Relaxed structures: Nb4C3Si

In Nb4C3Si, every Nb atom was replaced by V or Ta. Each began in the structure of Nb4C3Si, and the atoms and the lattice relaxed within its symmetry.

V4C3Si (P63/mmc), held on the lattice of Nb4C3Si, relaxed in PBEsol:
{"group": "P6_3/mmc", "cell": {"a": 3.156, "c": 22.868}, "sites": [["C", "2a", 0, 0, 0], ["C", "4f", "1/3", "2/3", 0.6084], ["Si", "2c", "1/3", "2/3", 0.25], ["V", "4e", 0, 0, 0.1523], ["V", "4f", "1/3", "2/3", 0.0538]]}

V4C3Si (P63/mmc), held on the lattice of Nb4C3Si, relaxed in r2SCAN:
{"group": "P6_3/mmc", "cell": {"a": 3.193, "c": 22.789}, "sites": [["C", "2a", 0, 0, 0], ["C", "4f", "1/3", "2/3", 0.6097], ["Si", "2c", "1/3", "2/3", 0.25], ["V", "4e", 0, 0, 0.152], ["V", "4f", "1/3", "2/3", 0.0524]]}
